Computed properties of IrAu7 (Fm-3m)

This crystal was derived from IrNi7 (Fm-3m) by replacing Ni by Au.

Structure relaxed by PBEsol in the program GPAW. Relaxed separately: the machine-learned potential MACE-MPA-0 and optB88-vdW (VASP).

Computing times, on virtual CPUs of a shared AMD EPYC server
Method | k-points | One run
PBEsol (GPAW) | 9×9×9 | 86 s on 4 CPUs
optB88-vdW (VASP) | 9×9×9 | not given
r2SCAN (VASP) | 9×9×9 | not given
OFR2 (VASP) | 9×9×9 | not given
MACE-MPA-0 | n/a | under 1 s on 1 CPU
One run is the wall time to compute the 8-atom cell from scratch, at fixed geometry with those k-points, plus any analysis of its bands, orbitals and charges, which differs between methods.

The density of states is a broadened average over interpolated bands, and can be 20% or more from the value at the Fermi level itself.

The crystal is cubic (Fm-3m). Its primitive cell in POSCAR format:
IrAu7
1.0
4.068 2.8765 2.8765
4.068 2.8765 -2.8765
0 5.753 0
Au Ir
7 1
Direct
0 0 0
0.5 0 0
0.5 0 0.5
0 0.5 0.5
0 0.5 0
0.5 0.5 0
0 0 0.5
0.5 0.5 0.5

At 0 K, MACE-MPA-0 finds no imaginary vibration in a supercell of 64 atoms. In PBEsol it is unstable against its elements.

Property | PBEsol | MACE-MPA-0 | optB88-vdW
Formation energy (eV/atom) | 0.177 | 0.163 | 0.156
Volume per atom (Å³) | 16.83 | 17.47 | 17.50
Bulk modulus (GPa) | n/a | 156 | n/a
Density of states at E_F (states/eV per atom) | 0.57 | n/a | 0.58

It has no band gap in PBEsol, and the states at the Fermi level are mainly Au d and Ir d.